Cu4CoO3 (Ima2)

The starting structure is that of Na4FeO3 (Cc), with Fe replaced by Co, and Na replaced by Cu.

Method
VASP relaxed the atoms and the lattice in PBE+U, with PBE PAW potentials (O, Co, Cu), a 520 eV cutoff, Gaussian smearing of 0.05 eV, U = 3.32 eV on Co d and 5×5×5 k-points along the computed cell's own vectors. r2SCAN was run once at that geometry, with no U, from the same starting spins. The spins are collinear and spin–orbit coupling is left out, so no moment has an orbital part. An atom's moment is the part within a sphere round it, so the atoms' moments needn't add up to the cell's. In a test, such moments on V to Ni lay typically 0.2 to 0.4 μB from measured ordered moments. In a test, a search of spin orders like the one below ended with antiparallel spins for three in four known antiferromagnets, and with parallel ones for seven in eight ferromagnets.

Computing times, on virtual CPUs of a shared server
Method | k-points | Work | Runs | Total CPU time
PBE+U (VASP) | 5×5×5 | 1 cell of 16 atoms, relaxed | 11 | 8.6 h
r2SCAN (VASP) | 5×5×5 | 1 cell of 16 atoms, fixed geometry | 1 | 2.3 h
A total includes any relaxation, mostly from another method's geometry, and further runs for band edges, spin states, other properties or references, whose cells and meshes can differ.

The atoms moved far, or the cell changed much in shape, as it relaxed. So its bonds may not be those of the starting structure. The PBE+U formation energy is against the pure elements, each relaxed by the same method but with no U on Co. It includes the fitted corrections of Wang et al. (2021) that the Materials Project uses: −0.687 eV for each O and −1.638 eV for each Co. In a test on known compounds, such values lay typically 0.05 eV per atom from measured enthalpies, and over 0.18 in one case of ten. It doesn't show whether the crystal is stable against other compounds.

Results
Property | Method and value
Net spin moment of the 16-atom cell | PBE+U gives 6.00 μB, r2SCAN gives 6.00 μB
Formation energy | PBE+U gives −0.610 eV/atom
Volume | PBE+U gives 13.58 Å³ per atom

In PBE+U the state given has parallel spins, and a gap at the computed k-points. Its spins started with sizes of 4 μB on Co and 1 μB on Cu. The crystal was first relaxed from a start with parallel spins, and one other pattern of signs was then tried at that geometry. The first state is the one given. The other had antiparallel spins that cancel, and lay 29 meV per atom of Co above it. An order that wasn't tried may lie lower. The relaxation kept the symmetry of the atoms and their starting spins. Any distortions of under 0.02 Å were then averaged out. The crystal started in the space group Cc and ended in Ima2.

Structure
The crystal is orthorhombic, Ima2 (No. 46), with a = 7.337 Å, b = 5.847 Å, c = 10.132 Å. These and the sites are of the conventional cell, and the computed one has 16 atoms.

Element | Site | Position | Spin moment in PBE+U (μB) | Spin moment in r2SCAN (μB)
O | 4b | 3/4, 0.0620, 0.4311 | 0.08 | 0.09
O | 4b | 1/4, 0.5045, 0.2564 | 0.11 | 0.15
O | 4b | 1/4, 0.0023, 0.1107 | 0.07 | 0.11
Co | 4b | 1/4, 0.6064, 0.4310 | 2.54 | 2.47
Cu | 4b | 1/4, 0.3150, 0.0562 | 0.07 | 0.08
Cu | 4a | 0, 0, 0.4102 | 0.02 | 0.02
Cu | 4a | 0, 0, 0.7362 | 0.04 | 0.04
Cu | 4a | 0, 0, 0.1481 | 0.03 | 0.03